Sn3Te2 (P21/m)

The starting structure is that of Ni3Te2 (P2_1/m), with Ni replaced by Sn.

Structure relaxed by PBE in the program Quantum ESPRESSO. Relaxed separately: the machine-learned potential MACE-MPA-0.

Computing times, on virtual CPUs of a shared server
Method | k-points | One run
PBE (Quantum ESPRESSO) | 3×7×4 | 2.8 min on 8 CPUs
MACE-MPA-0 | n/a | under 1 s on 1 CPU
One run is the wall time to compute the 10-atom cell from scratch, at fixed geometry with those k-points, plus any analysis of its bands, orbitals and charges, which differs between methods.

The density of states is a broadened average over interpolated bands, and can be 20% or more from the value at the Fermi level itself.

Method | Formation energy (eV/atom) | Volume per atom (Å³) | Bulk modulus (GPa) | Density of states at E_F (states/eV per atom)
PBE | −0.085 | 33.34 | n/a | 0.35
MACE-MPA-0 | −0.105 | 33.40 | 31 | n/a

It has no band gap in PBE, and the states at the Fermi level are mainly Sn p and Te p.

At 0 K, MACE-MPA-0 finds no imaginary vibration in a supercell of 80 atoms.

The crystal is monoclinic, P21/m (No. 11), with a = 8.757 Å, b = 4.031 Å, c = 9.700 Å, β = 103.2°. Its sites are Sn 2e (0.736, 1/4, 0.443), 2e (0.391, 1/4, 0.062), 2e (0.889, 1/4, 0.060); Te 2e (0.053, 1/4, 0.696), 2e (0.546, 1/4, 0.694).